Relaxed structures: InTaO4

In InTaO4, one Ta atom in 4 was replaced by Ge, Re or Ir. All runs used one cell of 24 atoms, in which the atoms and the lattice relaxed.

Ge substituting for Ta in InTaO4 (P2/c), 1 in 4, spin-polarized, relaxed in r2SCAN:
24
Lattice="-4.6638 0 -5.1439 4.9331 0 -5.1567 4.7985 -5.7597 -0.0064" pbc="T T T"
Ta 2.611 -3.852 -9.058
In 0.236 -1.051 -9.013
O 3.862 -5.047 -8.294
O 3.654 -2.297 -8.034
O 1.55 -3.456 -7.434
O 1.327 -0.673 -7.203
In 4.925 -4.738 -6.47
Ta 2.568 -1.876 -6.441
O -1.072 -0.743 -5.696
O 3.808 -0.673 -5.679
O -1.228 -3.423 -5.525
O 3.585 -3.456 -5.448
O 6.333 -2.258 -4.87
O 1.481 -2.297 -4.848
O 6.046 -5.081 -4.663
O 1.273 -5.047 -4.588
In 0.101 -1.041 -3.863
Ta 2.524 -3.852 -3.824
O 3.753 -5.081 -3.075
O 3.466 -2.258 -2.868
O 1.43 -3.423 -2.201
O 1.274 -0.743 -2.029
In 4.874 -4.738 -1.269
Ge 2.433 -2.014 -1.291

Ge substituting for Ta in InTaO4 (P2/c), 1 in 4, spin-polarized, relaxed in PBEsol:
24
Lattice="-4.6674 0 -5.1416 4.928 0 -5.1462 4.7977 -5.7649 -0.0023" pbc="T T T"
Ta 2.612 -3.857 -9.043
In 0.228 -1.05 -9.002
O 3.861 -5.054 -8.279
O 3.645 -2.311 -8.021
O 1.541 -3.452 -7.424
O 1.322 -0.675 -7.192
In 4.916 -4.751 -6.448
Ta 2.562 -1.886 -6.431
O -1.069 -0.733 -5.669
O 3.801 -0.675 -5.67
O -1.232 -3.427 -5.52
O 3.582 -3.452 -5.438
O 1.479 -2.311 -4.841
O 6.331 -2.26 -4.849
O 1.263 -5.054 -4.583
O 6.044 -5.084 -4.649
In 0.098 -1.049 -3.858
Ta 2.512 -3.857 -3.819
O 3.747 -5.084 -3.072
O 3.46 -2.26 -2.871
O 1.428 -3.427 -2.196
O 1.265 -0.733 -2.047
In 4.875 -4.751 -1.272
Ge 2.431 -1.985 -1.287

Re substituting for Ta in InTaO4 (P2/c), 1 in 4, spin-polarized, relaxed in r2SCAN:
24
Lattice="-4.685 0 -5.1722 4.9834 0 -5.2105 4.8342 -5.7717 -0.0191" pbc="T T T"
Ta 2.645 -3.862 -9.095
In 0.261 -0.992 -9.085
O 3.91 -5.048 -8.333
O 3.684 -2.29 -8.111
O 1.585 -3.491 -7.469
O 1.377 -0.678 -7.272
In 5.014 -4.758 -6.52
Ta 2.604 -1.883 -6.499
O -0.985 -0.762 -5.734
O 3.831 -0.678 -5.725
O -1.246 -3.473 -5.531
O 3.622 -3.491 -5.528
O 1.523 -2.29 -4.887
O 6.357 -2.254 -4.863
O 6.108 -5.081 -4.696
O 1.298 -5.048 -4.665
Ta 2.562 -3.862 -3.902
In 0.112 -1.045 -3.894
O 3.784 -5.081 -3.129
O 3.535 -2.254 -2.962
O 1.47 -3.473 -2.256
O 1.209 -0.762 -2.053
In 4.878 -4.758 -1.305
Re 2.454 -1.948 -1.307

Re substituting for Ta in InTaO4 (P2/c), 1 in 4, spin-polarized, relaxed in PBEsol:
24
Lattice="-4.6874 0 -5.1618 4.9832 0 -5.1974 4.8353 -5.7749 -0.0178" pbc="T T T"
Ta 2.648 -3.863 -9.076
In 0.259 -0.996 -9.064
O 3.907 -5.055 -8.315
O 3.676 -2.295 -8.097
O 1.584 -3.486 -7.453
O 1.373 -0.677 -7.253
In 5.012 -4.759 -6.503
Ta 2.603 -1.888 -6.483
O -0.988 -0.766 -5.726
O 3.832 -0.677 -5.714
O -1.241 -3.465 -5.517
O 3.621 -3.486 -5.514
O 1.529 -2.295 -4.87
O 6.358 -2.258 -4.866
O 1.298 -5.055 -4.652
O 6.107 -5.082 -4.683
Ta 2.557 -3.863 -3.891
In 0.111 -1.047 -3.885
O 3.786 -5.082 -3.122
O 3.535 -2.258 -2.939
O 1.463 -3.465 -2.252
O 1.21 -0.766 -2.044
In 4.88 -4.759 -1.302
Re 2.455 -1.953 -1.304

Ir substituting for Ta in InTaO4 (P2/c), 1 in 4, spin-polarized, relaxed in r2SCAN:
24
Lattice="-4.6759 0 -5.1565 4.9697 0 -5.1908 4.8228 -5.7844 -0.0171" pbc="T T T"
Ta 2.648 -3.884 -9.066
In 0.257 -1.004 -9.054
O 3.904 -5.071 -8.312
O 3.667 -2.303 -8.078
O 1.579 -3.48 -7.457
O 1.355 -0.68 -7.244
In 4.975 -4.772 -6.484
Ta 2.595 -1.88 -6.476
O -1.04 -0.705 -5.676
O 3.835 -0.68 -5.708
O -1.201 -3.462 -5.494
O 3.611 -3.48 -5.494
O 1.523 -2.303 -4.873
O 6.335 -2.282 -4.869
O 6.098 -5.095 -4.687
O 1.286 -5.071 -4.639
Ta 2.542 -3.884 -3.885
In 0.11 -1.068 -3.88
O 3.768 -5.095 -3.108
O 3.531 -2.282 -2.926
O 1.422 -3.462 -2.266
O 1.26 -0.705 -2.085
In 4.891 -4.772 -1.311
Ir 2.448 -1.993 -1.302

Ir substituting for Ta in InTaO4 (P2/c), 1 in 4, spin-polarized, relaxed in PBEsol:
24
Lattice="-4.6674 0 -5.1613 4.9576 0 -5.1928 4.8125 -5.7825 -0.0157" pbc="T T T"
Ta 2.634 -3.874 -9.071
In 0.254 -0.999 -9.06
O 3.895 -5.063 -8.319
O 3.661 -2.308 -8.081
O 1.57 -3.477 -7.459
O 1.352 -0.678 -7.245
In 4.96 -4.779 -6.488
Ta 2.588 -1.886 -6.479
O -1.047 -0.714 -5.672
O 3.824 -0.678 -5.713
O -1.208 -3.458 -5.51
O 3.605 -3.477 -5.499
O 1.514 -2.308 -4.877
O 6.33 -2.274 -4.856
O 6.079 -5.093 -4.688
O 1.28 -5.063 -4.64
Ta 2.542 -3.874 -3.888
In 0.109 -1.064 -3.883
O 3.764 -5.093 -3.109
O 3.513 -2.274 -2.941
O 1.425 -3.458 -2.255
O 1.264 -0.714 -2.094
In 4.882 -4.779 -1.309
Ir 2.443 -2.002 -1.302
